Relaxed structures: SiO2

Biaxial strain was applied to SiO2 in the (10-10) plane. Positive strain is tensile. The atoms and the rest of the lattice relaxed, so that the only stress is the imposed one.

SiO2 (P6322), -1.2% biaxial strain in the (10-10) plane, relaxed in PBE (doubtful):
{"group": "C222_1", "cell": {"a": 5.04, "b": 8.859, "c": 8.525}, "sites": [["O", "4a", 0.082, 0.5, 0], ["O", "4b", 0, 0.3338, 0.75], ["O", "8c", 0.1957, 0.2053, 0.0031], ["Si", "8c", 0.0058, 0.3339, 0.5616]]}

SiO2 (P6322), +1.2% biaxial strain in the (10-10) plane, relaxed in PBE:
{"group": "C222_1", "cell": {"a": 5.162, "b": 8.82, "c": 8.732}, "sites": [["O", "4a", 0.0762, 0.5, 0], ["O", "4b", 0, 0.332, 0.75], ["O", "8c", 0.2166, 0.213, 0.9992], ["Si", "8c", 0.0017, 0.3326, 0.9362]]}

SiO2 (P6322), +2.4% biaxial strain in the (10-10) plane, relaxed in PBE:
{"group": "C222_1", "cell": {"a": 5.223, "b": 8.811, "c": 8.836}, "sites": [["O", "4a", 0.0678, 0.5, 0], ["O", "4b", 0, 0.3306, 0.75], ["O", "8c", 0.2234, 0.2178, 0.9988], ["Si", "8c", 0.0025, 0.3318, 0.9353]]}

SiO2 (P6322), +2.4% biaxial strain in the (10-10) plane, other dimensions held, relaxed in PBE:
{"group": "C222_1", "cell": {"a": 5.223, "b": 8.835, "c": 8.836}, "sites": [["O", "4a", 0.0654, 0.5, 0], ["O", "4b", 0, 0.3309, 0.75], ["O", "8c", 0.2235, 0.2187, 0.999], ["Si", "8c", 0.0021, 0.332, 0.9353]]}
